Relaxed structures: WMoS4

A uniaxial stress strained WMoS4 along [11-20]. Positive strain is tensile. The atoms and the rest of the lattice relaxed, so that the only stress is the imposed one.

WMoS4 (P-6m2), +1% uniaxial strain along [11-20], relaxed in rev-vdW-DF2 (VASP):
{"group": "Amm2", "cell": {"a": 12.341, "b": 3.2, "c": 5.475}, "sites": [["Mo", "2b", 0.5, 0, 0.3329], ["S", "4c", 0.1275, 0, 0.3345], ["S", "4c", 0.3733, 0, 0.9988], ["W", "2a", 0, 0, 0.0005]]}

WMoS4 (P-6m2), +2% uniaxial strain along [11-20], relaxed in rev-vdW-DF2 (VASP):
{"group": "Amm2", "cell": {"a": 12.322, "b": 3.232, "c": 5.462}, "sites": [["Mo", "2b", 0.5, 0, 0.3324], ["S", "4c", 0.1274, 0, 0.3358], ["S", "4c", 0.3734, 0, 0.9976], ["W", "2a", 0, 0, 0.0009]]}

WMoS4 (P-6m2), +3% uniaxial strain along [11-20], relaxed in rev-vdW-DF2 (VASP):
{"group": "Amm2", "cell": {"a": 12.302, "b": 3.263, "c": 5.449}, "sites": [["Mo", "2b", 0.5, 0, 0.3318], ["S", "4c", 0.1272, 0, 0.3372], ["S", "4c", 0.3735, 0, 0.9962], ["W", "2a", 0, 0, 0.0015]]}

WMoS4 (P-6m2), +3% uniaxial strain along [11-20], other dimensions held, relaxed in rev-vdW-DF2 (VASP):
{"group": "Amm2", "cell": {"a": 12.366, "b": 3.263, "c": 5.488}, "sites": [["Mo", "2b", 0.5, 0, 0.3322], ["S", "4c", 0.1263, 0, 0.3362], ["S", "4c", 0.3744, 0, 0.9971], ["W", "2a", 0, 0, 0.0011]]}
